Relaxed structures: LaMnIn5

Biaxial strain was applied to LaMnIn5 in the (100) plane. Positive strain is tensile. Indices refer to the conventional cell of the ordered crystal (P4/mmm). The atoms and the rest of the lattice relaxed, so that the only stress is the imposed one.

LaMnIn5 (P4/mmm), -1% biaxial strain in the (100) plane, spin-polarized, relaxed in PBEsol (GPAW):
{"group": "Pmmm", "cell": {"a": 4.619, "b": 4.695, "c": 7.526}, "sites": [["In", "1f", 0.5, 0.5, 0], ["In", "2r", 0, 0.5, 0.3063], ["In", "2s", 0.5, 0, 0.3057], ["La", "1a", 0, 0, 0], ["Mn", "1c", 0, 0, 0.5]]}

LaMnIn5 (P4/mmm), -0.5% biaxial strain in the (100) plane, spin-polarized, relaxed in PBEsol (GPAW):
{"group": "Pmmm", "cell": {"a": 4.642, "b": 4.68, "c": 7.564}, "sites": [["In", "1f", 0.5, 0.5, 0], ["In", "2r", 0, 0.5, 0.3063], ["In", "2s", 0.5, 0, 0.306], ["La", "1a", 0, 0, 0], ["Mn", "1c", 0, 0, 0.5]]}

LaMnIn5 (P4/mmm), -0.5% biaxial strain in the (100) plane, spin-polarized, relaxed in r2SCAN (VASP) (doubtful):
{"group": "Pmmm", "cell": {"a": 4.764, "b": 4.804, "c": 7.673}, "sites": [["In", "1f", 0.5, 0.5, 0], ["In", "2r", 0, 0.5, 0.3034], ["In", "2s", 0.5, 0, 0.3031], ["La", "1a", 0, 0, 0], ["Mn", "1c", 0, 0, 0.5]]}

LaMnIn5 (P4/mmm), +0.5% biaxial strain in the (100) plane, spin-polarized, relaxed in PBEsol (GPAW):
{"group": "Pmmm", "cell": {"a": 4.651, "b": 4.689, "c": 7.64}, "sites": [["In", "1f", 0.5, 0.5, 0], ["In", "2r", 0, 0.5, 0.3066], ["In", "2s", 0.5, 0, 0.3063], ["La", "1a", 0, 0, 0], ["Mn", "1c", 0, 0, 0.5]]}

LaMnIn5 (P4/mmm), +0.5% biaxial strain in the (100) plane, spin-polarized, relaxed in r2SCAN (VASP) (doubtful):
{"group": "Pmmm", "cell": {"a": 4.775, "b": 4.812, "c": 7.75}, "sites": [["In", "1f", 0.5, 0.5, 0], ["In", "2r", 0, 0.5, 0.3037], ["In", "2s", 0.5, 0, 0.3034], ["La", "1a", 0, 0, 0], ["Mn", "1c", 0, 0, 0.5]]}

LaMnIn5 (P4/mmm), +1% biaxial strain in the (100) plane, spin-polarized, relaxed in PBEsol (GPAW):
{"group": "Pmmm", "cell": {"a": 4.637, "b": 4.712, "c": 7.678}, "sites": [["In", "1f", 0.5, 0.5, 0], ["In", "2r", 0, 0.5, 0.3069], ["In", "2s", 0.5, 0, 0.3063], ["La", "1a", 0, 0, 0], ["Mn", "1c", 0, 0, 0.5]]}

LaMnIn5 (P4/mmm), +1% biaxial strain in the (100) plane, other dimensions held, spin-polarized, relaxed in PBEsol (GPAW):
{"group": "Pmmm", "cell": {"a": 4.666, "b": 4.712, "c": 7.678}, "sites": [["In", "1f", 0.5, 0.5, 0], ["In", "2r", 0, 0.5, 0.3067], ["In", "2s", 0.5, 0, 0.3064], ["La", "1a", 0, 0, 0], ["Mn", "1c", 0, 0, 0.5]]}
